Relaxed structures: SnGeSSe

In SnGeSSe, a fraction x of the Se atoms was replaced by Te. Every composition used one cell of 8 atoms with 2 of these sites, and the atoms and the lattice relaxed.

SnGeSSe (Pmn21), relaxed in r2SCAN+rVV10 (our DFT code):
{"group": "Pmn2_1", "cell": {"a": 3.869, "b": 11.144, "c": 4.483}, "sites": [["Ge", "2a", 0, 0.6228, 0.1169], ["S", "2a", 0, 0.9016, 0.5013], ["Se", "2a", 0, 0.3985, 0.9916], ["Sn", "2a", 0, 0.1325, 0.3901]]}

SnGeSSe (Pmn21), relaxed in rVV10 (our DFT code):
{"group": "Pmn2_1", "cell": {"a": 3.995, "b": 11.427, "c": 4.466}, "sites": [["Ge", "2a", 0, 0.6214, 0.1208], ["S", "2a", 0, 0.8993, 0.486], ["Se", "2a", 0, 0.3968, 0.0059], ["Sn", "2a", 0, 0.1298, 0.3873]]}

SnGeSSe (Pmn21), relaxed in vdW-DF3-opt1 (Quantum ESPRESSO):
{"group": "Pmn2_1", "cell": {"a": 3.906, "b": 11.07, "c": 4.318}, "sites": [["Ge", "2a", 0, 0.624, 0.1117], ["S", "2a", 0, 0.8979, 0.4876], ["Se", "2a", 0, 0.3971, 0], ["Sn", "2a", 0, 0.1331, 0.4007]]}

SnGeSSe (Pmn21), relaxed in LDA (CP2K):
{"group": "Pmn2_1", "cell": {"a": 3.868, "b": 10.876, "c": 4.259}, "sites": [["Ge", "2a", 0, 0.6265, 0.1117], ["S", "2a", 0, 0.8968, 0.4856], ["Se", "2a", 0, 0.3958, 0.0042], ["Sn", "2a", 0, 0.1341, 0.3985]]}

Sn2Ge2S2TeSe (Pm), relaxed in r2SCAN+rVV10 (our DFT code):
{"group": "Pm", "cell": {"a": 4.543, "b": 3.945, "c": 11.373, "beta": 90.25}, "sites": [["Ge", "1a", 0.0718, 0, 0.3882], ["Ge", "1b", 0.6247, 0.5, 0.6315], ["S", "1a", 0.5175, 0, 0.0898], ["S", "1b", 0.0167, 0.5, 0.8989], ["Se", "1a", 0.9903, 0, 0.6089], ["Sn", "1a", 0.3956, 0, 0.8657], ["Sn", "1b", 0.8973, 0.5, 0.1234], ["Te", "1b", 0.4862, 0.5, 0.3937]]}

Sn2Ge2S2TeSe (Pm), relaxed in rVV10 (our DFT code):
{"group": "Pm", "cell": {"a": 4.539, "b": 4.071, "c": 11.63, "beta": 90.51}, "sites": [["Ge", "1a", 0.0729, 0, 0.3889], ["Ge", "1b", 0.629, 0.5, 0.6302], ["S", "1a", 0.5052, 0, 0.0931], ["S", "1b", 0.0034, 0.5, 0.8962], ["Se", "1a", 0.0032, 0, 0.6102], ["Sn", "1a", 0.3936, 0, 0.8689], ["Sn", "1b", 0.8977, 0.5, 0.1209], ["Te", "1b", 0.495, 0.5, 0.3917]]}

Sn2Ge2S2TeSe (Pm), relaxed in rev-vdW-DF2 (VASP):
{"group": "Pm", "cell": {"a": 4.416, "b": 4.019, "c": 11.428, "beta": 90.43}, "sites": [["Ge", "1a", 0.0614, 0, 0.3872], ["Ge", "1b", 0.6191, 0.5, 0.6315], ["S", "1a", 0.505, 0, 0.094], ["S", "1b", 0.004, 0.5, 0.8957], ["Se", "1a", 0.0016, 0, 0.6101], ["Sn", "1a", 0.4059, 0, 0.8674], ["Sn", "1b", 0.909, 0.5, 0.123], ["Te", "1b", 0.494, 0.5, 0.3911]]}

Sn2Ge2S2TeSe (Pm), relaxed in vdW-DF3-opt1 (Quantum ESPRESSO):
{"group": "Pm", "cell": {"a": 4.392, "b": 3.978, "c": 11.281, "beta": 90.4}, "sites": [["Ge", "1a", 0.0634, 0, 0.3866], ["Ge", "1b", 0.6231, 0.5, 0.6334], ["S", "1a", 0.5047, 0, 0.094], ["S", "1b", 0.004, 0.5, 0.8946], ["Se", "1a", 0.9999, 0, 0.6098], ["Sn", "1a", 0.4047, 0, 0.8655], ["Sn", "1b", 0.9075, 0.5, 0.124], ["Te", "1b", 0.4927, 0.5, 0.392]]}

Sn2Ge2S2TeSe (Pm), relaxed in LDA (CP2K):
{"group": "Pm", "cell": {"a": 4.332, "b": 3.939, "c": 11.111, "beta": 90.5}, "sites": [["Ge", "1a", 0.061, 0, 0.3861], ["Ge", "1b", 0.6219, 0.5, 0.6358], ["S", "1a", 0.5034, 0, 0.094], ["S", "1b", 0.003, 0.5, 0.8934], ["Se", "1a", 0.0035, 0, 0.6117], ["Sn", "1a", 0.4048, 0, 0.8645], ["Sn", "1b", 0.9081, 0.5, 0.1241], ["Te", "1b", 0.4943, 0.5, 0.3903]]}

SnGeSTe (Pmn21), relaxed in rVV10 (our DFT code):
{"group": "Pmn2_1", "cell": {"a": 4.147, "b": 11.853, "c": 4.584}, "sites": [["Ge", "2a", 0, 0.6208, 0.0804], ["S", "2a", 0, 0.9036, 0.5199], ["Sn", "2a", 0, 0.122, 0.4046], ["Te", "2a", 0, 0.3865, 0.9951]]}

SnGeSTe (Pmn21), relaxed in rev-vdW-DF2 (VASP):
{"group": "Pmn2_1", "cell": {"a": 4.094, "b": 11.639, "c": 4.459}, "sites": [["Ge", "2a", 0, 0.6227, 0.072], ["S", "2a", 0, 0.9027, 0.5177], ["Sn", "2a", 0, 0.1239, 0.4137], ["Te", "2a", 0, 0.3867, 0.9966]]}

SnGeSTe (Pmn21), relaxed in vdW-DF3-opt1 (Quantum ESPRESSO):
{"group": "Pmn2_1", "cell": {"a": 4.053, "b": 11.517, "c": 4.433}, "sites": [["Ge", "2a", 0, 0.6238, 0.073], ["S", "2a", 0, 0.9027, 0.5189], ["Sn", "2a", 0, 0.1251, 0.4133], ["Te", "2a", 0, 0.3871, 0.9948]]}

SnGeSTe (Pmn21), relaxed in LDA (CP2K):
{"group": "Pmn2_1", "cell": {"a": 4.011, "b": 11.331, "c": 4.382}, "sites": [["Ge", "2a", 0, 0.6265, 0.071], ["S", "2a", 0, 0.9023, 0.5187], ["Sn", "2a", 0, 0.1259, 0.4144], ["Te", "2a", 0, 0.3861, 0.9959]]}
